Relaxed structures: Zr2GeSiS2

Biaxial strain was applied to Zr2GeSiS2 in the (001) plane. Positive strain is tensile. The atoms and the rest of the lattice relaxed, so that the only stress is the imposed one.

Zr2GeSiS2 (P-4m2), -1.6% biaxial strain in the (001) plane, relaxed in PBEsol (Quantum ESPRESSO):
{"group": "P-4m2", "cell": {"a": 3.503, "c": 8.07}, "sites": [["Ge", "1a", 0, 0, 0], ["S", "2g", 0, 0.5, 0.3806], ["Si", "1b", 0.5, 0.5, 0], ["Zr", "2g", 0, 0.5, 0.7278]]}

Zr2GeSiS2 (P-4m2), -0.8% biaxial strain in the (001) plane, relaxed in PBEsol (Quantum ESPRESSO):
{"group": "P-4m2", "cell": {"a": 3.532, "c": 8.028}, "sites": [["Ge", "1a", 0, 0, 0], ["S", "2g", 0, 0.5, 0.3802], ["Si", "1b", 0.5, 0.5, 0], ["Zr", "2g", 0, 0.5, 0.727]]}

Zr2GeSiS2 (P-4m2), +0.8% biaxial strain in the (001) plane, relaxed in PBEsol (Quantum ESPRESSO):
{"group": "P-4m2", "cell": {"a": 3.589, "c": 7.955}, "sites": [["Ge", "1a", 0, 0, 0], ["S", "2g", 0, 0.5, 0.3794], ["Si", "1b", 0.5, 0.5, 0], ["Zr", "2g", 0, 0.5, 0.7258]]}

Zr2GeSiS2 (P-4m2), +1.6% biaxial strain in the (001) plane, relaxed in PBEsol (Quantum ESPRESSO):
{"group": "P-4m2", "cell": {"a": 3.617, "c": 7.923}, "sites": [["Ge", "1a", 0, 0, 0], ["S", "2g", 0, 0.5, 0.3791], ["Si", "1b", 0.5, 0.5, 0], ["Zr", "2g", 0, 0.5, 0.7252]]}

Zr2GeSiS2 (P-4m2), +1.6% biaxial strain in the (001) plane, other dimensions held, relaxed in PBEsol (Quantum ESPRESSO):
{"group": "P-4m2", "cell": {"a": 3.617, "c": 7.99}, "sites": [["Ge", "1a", 0, 0, 0], ["S", "2g", 0, 0.5, 0.3792], ["Si", "1b", 0.5, 0.5, 0], ["Zr", "2g", 0, 0.5, 0.7256]]}
